Relaxed structures: Hf2ZrCN2

One point defect at a time was put into Hf2ZrCN2: C vacancy; N-on-C antisite; N vacancy (site 2 of 2). The perfect cell has 30 atoms. Its lattice was held, and the atoms relaxed.

A neutral C vacancy in Hf2ZrCN2 (Imm2), 30-atom cell, relaxed in PBE (VASP):
29
Lattice="-4.8744 -2.2932 -4.8846 -4.8744 -2.2932 4.8846 -6.4992 4.5863 0" pbc="T T T"
Hf -11.312 2.281 -4.837
N -6.499 -2.293 -3.263
Zr -9.749 0 -3.262
Zr -6.48 0.01 -3.239
N -9.75 2.307 -3.247
Hf -8.114 -2.285 -1.623
C -11.369 -0.007 -1.599
C -8.129 0.007 -1.599
C -4.858 -0.002 -1.594
Hf -8.138 2.229 -1.628
Hf -11.384 2.285 -1.623
N -9.75 -2.309 -0.05
N -9.748 2.309 -0.05
N -6.514 2.299 -0.055
N -6.499 -2.293 -0.031
Hf -13.009 -0.013 -0.021
Hf -9.749 0 0.006
Hf -6.489 0.013 -0.021
Hf -3.311 0.012 0.048
Zr -8.179 -2.281 1.589
N -11.388 0.001 1.65
N -8.11 -0.001 1.65
N -4.873 -0.014 1.638
Zr -11.319 2.281 1.589
Zr -8.143 2.283 1.646
Hf -9.749 0 3.258
Hf -6.485 0.064 3.256
C -9.765 2.295 3.291
N -8.109 -0.006 4.83

A neutral N-on-C antisite in Hf2ZrCN2 (Imm2), 30-atom cell, relaxed in PBE (VASP):
30
Lattice="-4.8744 -2.2932 -4.8846 -4.8744 -2.2932 4.8846 -6.4992 4.5863 0" pbc="T T T"
N -6.499 -2.293 -3.261
Zr -9.749 0 -3.229
Zr -6.494 0.004 -3.227
N -9.751 2.301 -3.25
Hf -8.118 -2.286 -1.625
C -11.372 -0.005 -1.596
C -8.125 0.005 -1.596
C -4.866 -0.001 -1.596
Hf -11.379 2.286 -1.625
Hf -8.135 2.274 -1.632
N -6.51 2.304 -0.056
N -9.748 -2.304 -0.046
N -6.499 -2.293 -0.038
Hf -12.999 -0.005 -0.031
Hf -9.749 0 -0.023
Hf -6.499 0.005 -0.031
Hf -3.267 0.002 -0.018
N -9.749 2.304 -0.046
Zr -8.135 -2.292 1.65
N -11.384 0.006 1.647
N -8.114 -0.006 1.647
N -4.872 -0.008 1.635
Zr -11.362 2.292 1.65
Zr -8.129 2.289 1.658
N -6.499 -2.293 3.314
Hf -9.749 0 3.255
Hf -6.488 0.019 3.253
C -9.757 2.294 3.289
N -8.113 -0.01 4.828
Hf -11.356 2.291 4.867

A neutral N vacancy (site 2 of 2) in Hf2ZrCN2 (Imm2), 30-atom cell, relaxed in PBE (VASP):
29
Lattice="-4.8744 -2.2932 -4.8846 -4.8744 -2.2932 4.8846 -6.4992 4.5863 0" pbc="T T T"
N -6.483 -2.284 -3.249
Zr -6.5 0.007 -3.233
Zr -9.751 0.06 -3.245
N -9.746 2.296 -3.244
Hf -8.075 -2.302 -1.575
Hf -4.885 -2.298 -1.625
C -11.368 0 -1.604
C -8.121 -0.014 -1.601
C -4.874 0 -1.585
Hf -8.124 2.293 -1.612
N -9.749 -2.293 -0.04
N -6.509 -2.279 -0.046
Hf -12.998 0 -0.042
Hf -9.749 0.011 -0.031
Hf -6.548 0.018 -0.049
Hf -3.201 -0.018 -0.049
N -9.744 2.289 -0.046
N -6.504 2.297 -0.046
N -11.376 -0.002 1.641
N -8.14 -0.009 1.636
Zr -11.371 2.233 1.64
Zr -8.123 -2.3 1.652
Zr -8.124 2.293 1.658
C -6.502 -2.28 3.284
Hf -9.738 0.005 3.26
Hf -6.548 0.009 3.309
C -9.754 2.293 3.28
N -8.114 -0.014 4.838
Hf -11.373 2.283 4.853
